Relaxed structures: TiHfCN

Superlattices of TiHfCN and TiTaCN were built with (001) interfaces. Each has n planes of Hf and then n of Ta, and n was varied. Indices refer to the conventional cell of the ordered crystal (C2/m). Each stands free: its atoms and lattice relaxed, so the two kinds of layer share one in-plane lattice. The two pure crystals are given unstrained, in the same structure.

TiHfCN (C2/m), relaxed in r2SCAN:
{"group": "C2/m", "cell": {"a": 10.382, "b": 3.147, "c": 5.45, "beta": 100.07}, "sites": [["C", "4i", 0.1192, 0.5, 0.8711], ["Hf", "4i", 0.2496, 0, 0.7511], ["N", "4i", 0.1199, 0, 0.3754], ["Ti", "2a", 0, 0, 0], ["Ti", "2d", 0, 0.5, 0.5]]}

TiHfCN (C2/m), relaxed in PBEsol:
{"group": "C2/m", "cell": {"a": 10.314, "b": 3.126, "c": 5.412, "beta": 100.06}, "sites": [["C", "4i", 0.1187, 0.5, 0.8712], ["Hf", "4i", 0.2499, 0, 0.7503], ["N", "4i", 0.119, 0, 0.3748], ["Ti", "2a", 0, 0, 0], ["Ti", "2d", 0, 0.5, 0.5]]}

Ti2HfTaC2N2 (Cm), 1 + 1 superlattice, relaxed in PBEsol:
{"group": "Cm", "cell": {"a": 10.22, "b": 3.097, "c": 5.367, "beta": 100.08}, "sites": [["C", "2a", 0.1202, 0.5, 0.8774], ["C", "2a", 0.378, 0, 0.1323], ["Hf", "2a", 0.25, 0, 0.7474], ["N", "2a", 0.121, 0, 0.3704], ["N", "2a", 0.3802, 0.5, 0.6203], ["Ta", "2a", 0.2505, 0.5, 0.2422], ["Ti", "2a", 0.0003, 0.5, 0.5032], ["Ti", "2a", 0.4998, 0.5, 0.0066]]}

Ti2HfTaC2N2 (C2/m), 2 + 2 superlattice, relaxed in PBEsol:
{"group": "C2/m", "cell": {"a": 10.235, "b": 3.095, "c": 10.726, "beta": 100.05}, "sites": [["C", "4i", 0.1187, 0.5, 0.9347], ["C", "4i", 0.1217, 0.5, 0.4373], ["Hf", "4i", 0.2498, 0.5, 0.1267], ["N", "4i", 0.1192, 0, 0.1908], ["N", "4i", 0.1222, 0, 0.684], ["Ta", "4i", 0.2481, 0, 0.3796], ["Ti", "2a", 0, 0, 0], ["Ti", "2c", 0, 0, 0.5], ["Ti", "4i", 0.0009, 0.5, 0.2522]]}

TiTaCN (C2/m), relaxed in r2SCAN:
{"group": "C2/m", "cell": {"a": 10.193, "b": 3.082, "c": 5.369, "beta": 100.07}, "sites": [["C", "4i", 0.1216, 0.5, 0.8713], ["N", "4i", 0.1242, 0, 0.3773], ["Ta", "4i", 0.2491, 0, 0.7601], ["Ti", "2a", 0, 0, 0], ["Ti", "2d", 0, 0.5, 0.5]]}

TiTaCN (C2/m), relaxed in PBEsol:
{"group": "C2/m", "cell": {"a": 10.135, "b": 3.065, "c": 5.329, "beta": 100.06}, "sites": [["C", "4i", 0.1215, 0.5, 0.8719], ["N", "4i", 0.1228, 0, 0.3762], ["Ta", "4i", 0.2495, 0, 0.7572], ["Ti", "2a", 0, 0, 0], ["Ti", "2d", 0, 0.5, 0.5]]}
